Tetragonal Ti3RuZn2 from first principles

This crystal was modelled from Ti3RuZn2 (P4/mmm) by rearranging the Zn and Ru atoms into a pattern of space group I4/mmm.

The geometry is from r2SCAN (VASP, 450 eV cutoff) under symmetry constraints. Values from PBEsol (Quantum ESPRESSO) and the machine-learned potential PET-OMat-S follow a separate relaxation.

Computing times, on virtual CPUs of a shared Intel Xeon server
Method | k-points | One run
r2SCAN (VASP) | 7×7×7 | not given
r2SCAN (GPAW) | 7×7×7 | 37 min on 8 CPUs
PBEsol (Quantum ESPRESSO) | 7×7×7 | not given
r2SCAN-L (VASP) | 7×7×7 | not given
HSE06 (VASP) | 4×4×4 | not given
PET-OMat-S | n/a | under 1 s on 1 CPU
One run is the wall time to compute the 12-atom cell from scratch, at fixed geometry with those k-points, plus any analysis of its bands, orbitals and charges, which differs between methods.

Formation energy (eV/atom): r2SCAN gives −0.383, PBEsol gives −0.340, PET-OMat-S gives −0.331
Volume per atom (Å³): r2SCAN gives 14.99, PBEsol gives 14.63, PET-OMat-S gives 15.27
Bulk modulus (GPa): PET-OMat-S gives 137

It has no band gap in r2SCAN.

At 0 K, PET-OMat-S finds no imaginary vibration in a supercell of 48 atoms. In r2SCAN another ordering, of space group P4/mmm, lies 45 meV/atom lower.

The crystal is tetragonal (I4/mmm). Its primitive cell in extended XYZ format, in Å:
12
Lattice="-3.1072 3.1072 0 -3.1072 -3.1072 0 3.1072 0 9.3181" pbc="T T T"
Ti -3.107 0 9.284
Ti 0 0 9.284
Ti 0 0 3.14
Ti -3.107 0 3.14
Ti 0 0 6.212
Ti -3.107 0 6.212
Zn -1.554 -1.554 1.553
Zn -1.554 1.554 1.553
Zn -1.554 -1.554 7.735
Zn -1.554 1.554 4.689
Ru -1.554 1.554 7.756
Ru -1.554 -1.554 4.668